Relaxed structures: MgPbBr4

Sheets with different numbers of (100) layers were taken from layered MgPbBr4, stacked as in the bulk. Indices refer to the conventional cell of the ordered crystal (P2/m). Each sheet stands free in vacuum, and its atoms and in-plane lattice relaxed.

A sheet of MgPbBr4 (P2/m), 1 layer, relaxed in HSE06+D3 (VASP):
6
Lattice="4.0687 0 0 0 7.3484 0 0 0 16.3471" pbc="T T F"
Br 2.034 1.534 6.56
Br 0 4.722 6.673
Pb 0 0 8.174
Mg 2.034 3.674 8.174
Br 0 2.626 9.674
Br 2.034 5.815 9.787

A sheet of MgPbBr4 (P2/m), 1 layer, relaxed in rVV10 (our DFT code):
6
Lattice="4.0799 0 0 0 7.4003 0 0 0 16.3471" pbc="T T F"
Br 2.04 1.553 6.516
Br 0 4.752 6.639
Pb 0 0 8.174
Mg 2.04 3.7 8.174
Br 0 2.648 9.708
Br 2.04 5.847 9.831

A sheet of MgPbBr4 (P2/m), 1 layer, relaxed in r2SCAN+D3(BJ) (our DFT code):
6
Lattice="4.0423 0 0 0 7.3434 0 0 0 16.3471" pbc="T T F"
Br 2.021 1.536 6.545
Br 0 4.722 6.665
Pb 0 0 8.174
Mg 2.021 3.672 8.174
Br 0 2.621 9.682
Br 2.021 5.808 9.802

A sheet of MgPbBr4 (P2/m), 1 layer, relaxed in r2SCAN+rVV10 (our DFT code):
6
Lattice="4.0318 0 0 0 7.3324 0 0 0 16.3471" pbc="T T F"
Br 2.016 1.534 6.544
Br 0 4.716 6.665
Pb 0 0 8.174
Mg 2.016 3.666 8.174
Br 0 2.617 9.682
Br 2.016 5.798 9.803

A sheet of MgPbBr4 (P2/m), 2 layers, relaxed in HSE06+D3 (VASP):
12
Lattice="4.0646 0 0 0 7.3524 0 0 0 22.541" pbc="T T F"
Br 2.032 1.531 6.428
Br 0 4.731 6.541
Pb 0 0.004 8.048
Mg 2.032 3.678 8.036
Br 0 2.631 9.525
Br 2.032 5.819 9.661
Br 2.032 1.294 12.88
Br 0 4.482 13.016
Mg 2.032 3.434 14.505
Pb 0 7.109 14.493
Br 0 2.382 16
Br 2.032 5.582 16.113

A sheet of MgPbBr4 (P2/m), 2 layers, relaxed in rVV10 (our DFT code):
12
Lattice="4.0751 0 0 0 7.4113 0 0 0 22.541" pbc="T T F"
Br 2.038 1.545 6.5
Br 0 4.761 6.624
Mg 2.038 3.704 8.149
Pb 0 -0.001 8.167
Br 0 2.647 9.669
Br 2.038 5.857 9.833
Br 2.038 1.313 12.708
Br 0 4.523 12.872
Mg 2.038 3.466 14.392
Pb 0 7.17 14.374
Br 0 2.409 15.917
Br 2.038 5.624 16.041

A sheet of MgPbBr4 (P2/m), 2 layers, relaxed in r2SCAN+D3(BJ) (our DFT code):
12
Lattice="4.036 0 0 0 7.3482 0 0 0 22.541" pbc="T T F"
Br 2.018 1.531 6.491
Br 0 4.729 6.611
Pb 0 0.002 8.127
Mg 2.018 3.675 8.114
Br 0 2.622 9.611
Br 2.018 5.81 9.759
Br 2.018 1.299 12.782
Br 0 4.486 12.93
Mg 2.018 3.434 14.427
Pb 0 7.107 14.414
Br 0 2.38 15.93
Br 2.018 5.578 16.05

A sheet of MgPbBr4 (P2/m), 2 layers, relaxed in r2SCAN+rVV10 (our DFT code):
12
Lattice="4.0255 0 0 0 7.3378 0 0 0 22.541" pbc="T T F"
Br 2.013 1.529 6.499
Br 0 4.724 6.62
Pb 0 0.003 8.138
Mg 2.013 3.67 8.123
Br 0 2.618 9.622
Br 2.013 5.803 9.774
Br 2.013 1.296 12.767
Br 0 4.481 12.919
Mg 2.013 3.428 14.418
Pb 0 7.095 14.403
Br 0 2.375 15.921
Br 2.013 5.569 16.042
